Relaxed structures: DyCuSb2

Films of DyCuSb2 with (100) faces were cut to different thicknesses. Each has the bulk's composition, and bare surfaces. The in-plane lattice was held at the bulk's, and all atoms relaxed.

The (100) surface of DyCuSb2 (P4/nmm), 4.3 Å film, spin-polarized, relaxed in PBEsol:
8
Lattice="4.2944 0 0 0 9.4988 0 0 0 15.147" pbc="T T F"
Sb 0 9.401 5.984
Dy 2.147 2.079 6.655
Sb 2.147 5.356 6.733
Cu 2.147 8.219 6.771
Cu 0 1.28 8.376
Sb 0 4.143 8.414
Dy 0 7.42 8.492
Sb 2.147 0.098 9.163
